Tetragonal Zn2Cd2S3Se from first principles

This crystal was modelled from Pb2Cd2S3Se (P4/mmm; itself made from PbS by substitution) by replacing Pb by Zn.

The geometry is from r2SCAN (VASP, 450 eV cutoff) under symmetry constraints. Single-point runs followed with the hybrid HSE06 (VASP). Values from PBEsol (VASP) and the machine-learned potential MACE-MPA-0 follow a separate relaxation.

Computing times, on virtual CPUs of a shared Intel Xeon server
Method | k-points | One run
r2SCAN (VASP) | 6×6×6 | not given
r2SCAN (GPAW) | 6×6×6 | 3 min on 6 CPUs
PBEsol (VASP) | 6×6×6 | not given
HSE06 (VASP) | 6×6×6 | not given
MACE-MPA-0 | n/a | under 1 s on 1 CPU
One run is the wall time to compute the 8-atom cell from scratch, at fixed geometry with those k-points, plus any analysis of its bands, orbitals and charges, which differs between methods. HSE06 (VASP) takes its exact exchange from every second k-point along each axis.

A machine-learned potential finds that this structure, once disturbed, distorts and gains at least 230 meV per atom. The formation energy's elemental references include the S8 molecule. HSE06 tends to make a metal's bands too wide and its moments too large, so a GGA is often nearer to measurement. The density of states is a broadened average over interpolated bands, and can be 20% or more from the value at the Fermi level itself.

Property | Method and value
Formation energy (eV/atom) | r2SCAN gives −0.603, PBEsol gives −0.458, MACE-MPA-0 gives −0.445
Volume per atom (Å³) | r2SCAN gives 19.12, PBEsol gives 18.60, MACE-MPA-0 gives 19.62
Bulk modulus (GPa) | MACE-MPA-0 gives 75
Density of states at E_F (states/eV per atom) | r2SCAN gives 0.12, HSE06 gives 0.03, PBEsol gives 0.22

It has no band gap in r2SCAN. It has none in HSE06 either.

At 0 K, MACE-MPA-0 finds it unstable, with imaginary vibration at the zone centre (down to 98i cm⁻¹).

The crystal is tetragonal (P4/mmm). Its primitive cell in JSON:
{"lattice_angstrom": [[5.331, 0.0, 0.0], [0.0, 5.331, 0.0], [0.0, 0.0, 5.3829]], "species": ["S", "S", "S", "Se", "Cd", "Cd", "Zn", "Zn"], "fractional": [[0.5, 0.0, 0.5], [0.5, 0.5, 0.0], [0.0, 0.5, 0.5], [0.0, 0.0, 0.0], [0.5, 0.5, 0.5], [0.0, 0.0, 0.5], [0.0, 0.5, 0.0], [0.5, 0.0, 0.0]]}